Monoclinic SrLaMn3O7 from first principles

The starting structure is that of CaLaAl3O7 (P21), with Al replaced by Mn, and Ca replaced by Sr.

Method
VASP relaxed the atoms and the lattice in PBE+U, with PBE PAW potentials (O, Mn_pv, Sr_sv, La), a 520 eV cutoff, Gaussian smearing of 0.05 eV, U = 3.9 eV on Mn d and 4×3×3 k-points along the computed cell's own vectors. r2SCAN was run once at that geometry, with no U, from the same starting spins. The spins are collinear and spin–orbit coupling is left out, so no moment has an orbital part. An atom's moment is the part within a sphere round it, so the atoms' moments needn't add up to the cell's. In a test, such moments on V to Ni lay typically 0.2 to 0.4 μB from measured ordered moments. In a test, a search of spin orders like the one below ended with antiparallel spins for three in four known antiferromagnets, and with parallel ones for seven in eight ferromagnets.

Computing times, on virtual CPUs of a shared Intel Xeon server
Method | k-points | Work | Runs | Total CPU time
PBE+U (VASP) | 4×3×3 | 1 cell of 24 atoms, relaxed | 7 | 4.3 h
r2SCAN (VASP) | 4×3×3 | 1 cell of 24 atoms, fixed geometry | 1 | 66 min
A total includes any relaxation, mostly from another method's geometry, and further runs for band edges, spin states, other properties or references, whose cells and meshes can differ.

The atoms moved far, or the cell changed much in shape, as it relaxed. So its bonds may not be those of the starting structure. The PBE+U formation energy is against the pure elements, each relaxed by the same method but with no U on Mn. It includes the fitted corrections of Wang et al. (2021) that the Materials Project uses: −0.687 eV for each O and −1.668 eV for each Mn. In a test on known compounds, such values lay typically 0.05 eV per atom from measured enthalpies, and over 0.18 in one case of ten. It doesn't show whether the crystal is stable against other compounds.

Structure
The crystal is monoclinic (P21). Its 24-atom cell in JSON:
{"lattice_angstrom": [[5.6404, 0.0, 0.1544], [0.0, 8.2125, 0.0], [0.1195, 0.0, 7.5761]], "species": ["O", "O", "O", "O", "O", "O", "O", "O", "O", "O", "O", "O", "O", "O", "Mn", "Mn", "Mn", "Mn", "Mn", "Mn", "Sr", "Sr", "La", "La"], "fractional": [[0.3158, 0.503, 0.2214], [0.6842, 0.003, 0.7786], [0.1823, 0.8817, 0.8936], [0.8177, 0.3817, 0.1064], [0.2521, 0.1066, 0.5424], [0.7479, 0.6066, 0.4576], [0.181, 0.8328, 0.3398], [0.819, 0.3328, 0.6602], [0.2734, 0.1795, 0.1587], [0.7266, 0.6795, 0.8413], [0.5853, 0.8359, 0.1824], [0.4147, 0.3359, 0.8176], [0.6912, 0.1163, 0.4068], [0.3088, 0.6163, 0.5932], [0.511, 0.8455, 0.9131], [0.489, 0.3455, 0.0869], [0.5509, 0.186, 0.631], [0.4491, 0.686, 0.369], [0.5866, 0.5064, 0.6724], [0.4134, 0.0064, 0.3276], [0.9675, 0.6818, 0.1069], [0.0325, 0.1818, 0.8931], [0.009, 0.3243, 0.3727], [0.991, 0.8243, 0.6273]]}

Spin moments in μB, in the same order of atoms:
PBE+U: 0.02 0.02 0.00 0.00 0.01 0.01 −0.01 −0.01 −0.06 −0.06 0.02 0.02 −0.01 −0.01 3.84 3.84 3.76 3.76 −3.76 −3.76 0.00 0.00 0.02 0.02
r2SCAN: 0.08 0.08 0.04 0.04 0.01 0.01 0.00 0.00 −0.05 −0.05 0.03 0.03 0.00 0.00 3.67 3.67 3.56 3.56 −3.57 −3.57 0.00 0.00 0.02 0.02

Results
Net spin moment of the 24-atom cell: PBE+U gives 8.00 μB, r2SCAN gives 8.00 μB
Formation energy: PBE+U gives −2.560 eV/atom
Volume: PBE+U gives 14.62 Å³ per atom

In PBE+U the state given has antiparallel spins that don't cancel, and a gap at the computed k-points. Its spins started with sizes of 5 μB on Mn. The crystal was first relaxed from a start with parallel spins, and two other patterns of signs were then tried at that geometry. The lower lay 35 meV per atom of Mn below the first state, so it was relaxed in its turn and is the one given. The first had parallel spins, with a net moment of 24.00 μB for this cell. An order that wasn't tried may lie lower. The relaxation kept the symmetry of the atoms and their starting spins. Any distortions of under 0.02 Å were then averaged out.